Relaxed structures: Bi2Se3

In Bi2Se3, every Se atom was replaced by S or Te. Each began in the structure of Bi2Se3, and the atoms and the lattice relaxed within its symmetry.

Bi2Se3 (P21/m), relaxed in WC (SIESTA):
{"group": "P2_1/m", "cell": {"a": 7.09, "b": 4.145, "c": 10.19, "beta": 93.0}, "sites": [["Bi", "2e", 0.1034, 0.25, 0.8559], ["Bi", "2e", 0.2544, 0.75, 0.52], ["Se", "2e", 0.0808, 0.25, 0.3308], ["Se", "2e", 0.2555, 0.75, 0.025], ["Se", "2e", 0.4378, 0.25, 0.6778]]}

Bi2S3 (P21/m), relaxed in r2SCAN (our DFT code):
{"group": "P2_1/m", "cell": {"a": 7.42, "b": 4.038, "c": 9.807, "beta": 92.44}, "sites": [["Bi", "2e", 0.1072, 0.25, 0.8583], ["Bi", "2e", 0.2527, 0.75, 0.4995], ["S", "2e", 0.0344, 0.25, 0.3354], ["S", "2e", 0.2158, 0.75, 0.0339], ["S", "2e", 0.4049, 0.25, 0.649]]}

Bi2S3 (P21/m), relaxed in PBEsol (our DFT code):
{"group": "P2_1/m", "cell": {"a": 7.218, "b": 3.999, "c": 9.763, "beta": 91.39}, "sites": [["Bi", "2e", 0.104, 0.25, 0.8548], ["Bi", "2e", 0.2527, 0.75, 0.4988], ["S", "2e", 0.05, 0.25, 0.3349], ["S", "2e", 0.2258, 0.75, 0.0237], ["S", "2e", 0.4072, 0.25, 0.6537]]}

Bi2S3 (P21/m), relaxed in HSE06 (our DFT code) (doubtful: it relaxed to a cell whose proportions differ from the given one's by over 8%):
{"group": "P2_1/m", "cell": {"a": 7.841, "b": 4.025, "c": 9.435, "beta": 94.81}, "sites": [["Bi", "2e", 0.1191, 0.25, 0.8654], ["Bi", "2e", 0.2532, 0.75, 0.4907], ["S", "2e", 0.0005, 0.75, 0.6632], ["S", "2e", 0.1933, 0.75, 0.0641], ["S", "2e", 0.3996, 0.25, 0.6399]]}

Bi2Te3 (P21/m), relaxed in HSE06 (our DFT code):
{"group": "P2_1/m", "cell": {"a": 7.791, "b": 4.384, "c": 11.044, "beta": 90.6}, "sites": [["Bi", "2e", 0.0841, 0.75, 0.1493], ["Bi", "2e", 0.2469, 0.25, 0.4774], ["Te", "2e", 0.0811, 0.75, 0.6675], ["Te", "2e", 0.2467, 0.25, 0.9983], ["Te", "2e", 0.4152, 0.75, 0.3309]]}

Bi2Te3 (P21/m), relaxed in WC (SIESTA):
{"group": "P2_1/m", "cell": {"a": 7.347, "b": 4.353, "c": 10.843, "beta": 91.66}, "sites": [["Bi", "2e", 0.0906, 0.25, 0.8528], ["Bi", "2e", 0.2517, 0.75, 0.5291], ["Te", "2e", 0.1008, 0.25, 0.3279], ["Te", "2e", 0.2734, 0.75, 0.0128], ["Te", "2e", 0.4426, 0.25, 0.6852]]}

Bi2S3 (P21/m), held on the lattice of Bi2Se3, relaxed in HSE06 (our DFT code):
{"group": "P2_1/m", "cell": {"a": 7.548, "b": 4.148, "c": 10.385, "beta": 90.77}, "sites": [["Bi", "2e", 0.0858, 0.75, 0.1489], ["Bi", "2e", 0.2452, 0.25, 0.4931], ["S", "2e", 0.0377, 0.75, 0.6629], ["S", "2e", 0.2051, 0.25, 0.9974], ["S", "2e", 0.3854, 0.75, 0.3647]]}
